Crystal record: ZrTiPd2Si4 (P4mm)

This crystal was built from ZrTiCu2Si4 (P4mm) by replacing Cu by Pd.

How was it computed?
Structure relaxed by r2SCAN in our DFT code. Relaxed separately: the hybrid HSE06 (our DFT code) and PBEsol (our DFT code).

Computing times, on virtual CPUs of a shared AMD EPYC server
Method | k-points | One run
r2SCAN (our DFT code) | 11×11×5 | 68 s on 1 CPU
PBEsol (our DFT code) | 11×11×5 | 38 s on 1 CPU
r2SCAN+SOC (our DFT code) | 11×11×5 | 1.8 min on 2 CPUs
HSE03 (our DFT code) | 9×9×4 | 68 s on 4 CPUs
HSE06 (our DFT code) | 9×9×4 | 67 s on 4 CPUs
One run is the wall time to compute the 8-atom cell from scratch, at fixed geometry with those k-points, plus any analysis of its bands, orbitals and charges, which differs between methods.

The resistivity is only the part that phonons cause in a perfect, ordered crystal, by the Boltzmann equation with harmonic phonons and no thermal expansion. In tests, half of 74 compounds measured 1.1 to 2 times r2SCAN's value, or 1.2 to 2.1 times PBEsol's, in part from their defects. A quarter measured more, carbides often several times as much, and a few about a third less than was computed. The mean over directions is the inverse of the mean conductivity, and is near a polycrystal's value. HSE06 tends to make a metal's bands too wide and its moments too large, so a GGA is often nearer to measurement.

What does the calculation predict?
Property | r2SCAN | HSE06 | PBEsol
Formation energy (eV/atom) | −0.576 | −0.646 | −0.678
Volume per atom (Å³) | 15.49 | 15.32 | 15.13
Resistivity from phonons at 300 K (mean over directions), in μΩ cm | 54.9 | n/a | 42.6
Bulk modulus (GPa) | n/a | n/a | 142

It has no band gap in r2SCAN, and the states at the Fermi level are mainly Ti d, Si p and Pd d. It has none in HSE03 or HSE06 either. BLYP in the program VASP disagrees on the formation energy, giving −0.368 eV/atom.

What is known of its stability?
At 0 K, r2SCAN finds no imaginary vibration in a supercell of 256 atoms.

Where are the atoms?
The crystal is tetragonal (P4mm). Its primitive cell in POSCAR format:
ZrTiPd2Si4
1.0
3.7461 0 0
0 3.7461 0
0 0 8.833
Si Ti Pd Zr
4 1 2 1
Direct
0 0 0.5318
0.5 0.5 0.905
0.5 0 0.2435
0 0.5 0.2435
0.5 0.5 0.4607
0.5 0 0.7193
0 0.5 0.7193
0 0 0.0033